Crystal record: Ba3ZnAlSn2 (Imm2)

This crystal was modelled from Ba3GaAlSn2 (Imm2) by replacing Ga by Zn.

Structure relaxed by r2SCAN in a DFT program. Relaxed separately: the hybrid HISS+SOC, PBEsol and the machine-learned potential PET-MAD-S 1.6.

Computing times, on virtual CPUs of a shared AMD EPYC server
Method | k-points | One run
r2SCAN | 8×8×8 | 2.6 min on 1 CPU
PBEsol | 8×8×8 | 94 s on 1 CPU
r2SCAN+D3(BJ)-ATM+SOC | 8×8×8 | 2.9 min on 2 CPUs
HISS+SOC | 7×7×7 | 9.5 min on 16 CPUs
PET-MAD-S 1.6 | n/a | under 1 s on 1 CPU
One run is the wall time to compute the 7-atom cell from scratch, at fixed geometry with those k-points, plus any analysis of its bands, orbitals and charges, which differs between methods.

HISS+SOC tends to make a metal's bands too wide and its moments too large, so a GGA is often nearer to measurement. HISS is a doubly range-separated hybrid on PBE, with exact exchange only at middle range. The density of states is a broadened average over interpolated bands, and can be 20% or more from the value at the Fermi level itself.

The crystal is orthorhombic, Imm2 (No. 44), with a = 4.666 Å, b = 5.188 Å, c = 20.631 Å. Its sites are Al 2b (1/2, 0, 0.2594); Zn 2b (1/2, 0, 0.3816); Sn 2a (0, 0, 0.4516), 2a (0, 0, 0.1849); Ba 2a (0, 0, 0.9996), 2a (0, 0, 0.6364), 2b (0, 1/2, 0.3201).

Property | Method and value
Formation energy (eV/atom) | r2SCAN gives −0.621, PBEsol gives −0.528, PET-MAD-S 1.6 gives −0.640
Volume per atom (Å³) | r2SCAN gives 35.68, HISS+SOC gives 35.61, PBEsol gives 34.07, PET-MAD-S 1.6 gives 35.40
Bulk modulus (GPa) | r2SCAN gives 32, PBEsol gives 32, PET-MAD-S 1.6 gives 32
Density of states at E_F (states/eV per atom) | r2SCAN gives 0.53, HISS+SOC gives 0.41, PBEsol gives 0.65
Shear modulus (GPa) | r2SCAN gives 19, PBEsol gives 17, PET-MAD-S 1.6 gives 19
Debye temperature from elasticity (K) | r2SCAN gives 196, PBEsol gives 184, PET-MAD-S 1.6 gives 194
Highest phonon at Γ (cm⁻¹) | PBEsol gives 289, PET-MAD-S 1.6 gives 267

It has no band gap in r2SCAN. It has none in HISS+SOC either.

At 0 K, PBEsol finds no imaginary vibration at the zone centre.